Rh2Pt7 (P-31m)

The starting structure is a calculated one from the Alexandria database (agm005532468).

r2SCAN: meta-GGA DFT (our DFT code), gave the structure
HSE06: hybrid DFT (our DFT code), at the r2SCAN geometry
PBEsol: plane-wave DFT (our DFT code), relaxed for itself
PET-MAD-S 1.6: machine-learned potential, relaxed for itself

Computing times, on virtual CPUs of a shared AMD EPYC server
Method | k-points | One run
r2SCAN (our DFT code) | 8×8×5 | 66 s on 1 CPU
r2SCAN (VASP) | 8×8×5 | not given
PBEsol (our DFT code) | 8×8×5 | 39 s on 1 CPU
v2-sregTM (VASP) | 8×8×5 | not given
HSE06 (our DFT code) | 8×8×5 | 98 s on 8 CPUs
PET-MAD-S 1.6 | n/a | under 1 s on 1 CPU
One run is the wall time to compute the 9-atom cell from scratch, at fixed geometry with those k-points, plus any analysis of its bands, orbitals and charges, which differs between methods.

HSE06 tends to make a metal's bands too wide and its moments too large, so a GGA is often nearer to measurement. The density of states is a broadened average over interpolated bands, and can be 20% or more from the value at the Fermi level itself.

The crystal is trigonal (P-31m). Its primitive cell in fractional coordinates:
a, b, c = 4.788, 4.788, 6.776 Å; α, β, γ = 90°, 90°, 120°
Rh 0.3333 0.6667 0
Rh 0.6667 0.3333 0
Pt 0 0 0
Pt 0.3346 0 0.3299
Pt 0.6654 0 0.6701
Pt 0 0.3346 0.3299
Pt 0 0.6654 0.6701
Pt 0.6654 0.6654 0.3299
Pt 0.3346 0.3346 0.6701

Formation energy (eV/atom): r2SCAN gives −0.004, PBEsol gives −0.004, PET-MAD-S 1.6 gives −0.030
Volume per atom (Å³): r2SCAN gives 14.95, PBEsol gives 14.70, PET-MAD-S 1.6 gives 15.03
Bulk modulus (GPa): PBEsol gives 290, PET-MAD-S 1.6 gives 224
Density of states at E_F (states/eV per atom): r2SCAN gives 1.82, HSE06 gives 1.44, PBEsol gives 1.84
Shear modulus (GPa): PBEsol gives 89, PET-MAD-S 1.6 gives 59
Debye temperature from elasticity (K): PBEsol gives 291, PET-MAD-S 1.6 gives 238

It has no band gap in r2SCAN, and the states at the Fermi level are mainly Pt d and Rh d. It has none in HSE06 either.

A sample of this composition has been made, with a cell that fits Fm-3m (Dai et al., 2018).

At 0 K, PBEsol finds no imaginary vibration at the zone centre.